RhIr2Cu (P-6m2)

RhIr2Cu was built from RhCo2Cu (P-6m2; itself made from Co by substitution) by replacing Co by Ir.

Structure relaxed by PBE in the program VASP. Relaxed separately: the machine-learned potential PET-OMat-S.

Computing times, on virtual CPUs of a shared server
Method | k-points | One run
PBE (VASP) | 18×18×5 | 93 s on 1 CPU
r2SCAN (VASP) | 18×18×5 | 2.9 min on 2 CPUs
PET-OMat-S | n/a | under 1 s on 1 CPU
One run is the wall time to compute the 4-atom cell from scratch, at fixed geometry with those k-points, plus any analysis of its bands, orbitals and charges, which differs between methods.

The plasma energy is the unscreened one, from the bands' slopes on the Fermi surface, which was sampled on a fine grid of its own, and not on the k-mesh. It is not the plasmon's energy, which is shifted by transitions between bands. Among metals that have been measured, Drude fits to optical data mostly come within 10% of such values for simple and noble metals. They are up to about 40% lower for transition metals and their compounds, and lower still for strongly correlated ones. The mean over directions is a root mean square. Spin-orbit coupling can matter with Ir: in tests on metals with 5d elements, it lowered the plasma energy by 5% typically and 17% at most. The product ρλ of resistivity and mean free path follows from the Fermi surface alone, which was sampled on a fine grid of its own, and not on the k-mesh. It assumes one mean free path λ for all electrons, and gives neither ρ nor λ by itself. The smaller it is, the less resistivity a thin film's or wire's surfaces add. As a guide to real films it is rough: among metals that have been measured, fits to resistivity against thickness match it for some, and are larger for most, at times tenfold. The mean over directions is a harmonic one, and can be far from the value in any one direction: here the values in the basal plane and along c differ by a factor of up to 1.8. Spin-orbit coupling can matter with Ir: in tests on W and Pt, it raised ρλ by 10 to 25%.

Volume per atom (Å³): PBE gives 13.91, PET-OMat-S gives 13.87
Drude plasma energy (mean over directions), in eV: PBE gives 6.12
Resistivity times mean free path, ρλ (mean over directions), in 10⁻¹⁶ Ω m²: PBE gives 6.17
Bulk modulus (GPa): PET-OMat-S gives 259

It has no band gap in PBE, and the states at the Fermi level are mainly Ir d and Rh d.

At 0 K, PET-OMat-S finds no imaginary vibration in a supercell of 64 atoms.

data_RhIr2Cu
_symmetry_space_group_name_H-M 'P-6m2'
_symmetry_Int_Tables_number 187
_cell_length_a 2.71
_cell_length_b 2.71
_cell_length_c 8.747
_cell_angle_alpha 90
_cell_angle_beta 90
_cell_angle_gamma 120
loop_
_atom_site_label
_atom_site_fract_x
_atom_site_fract_y
_atom_site_fract_z
Ir1 0.6667 0.3333 0.2535
Cu1 0.3333 0.6667 0.5
Rh1 0 0 0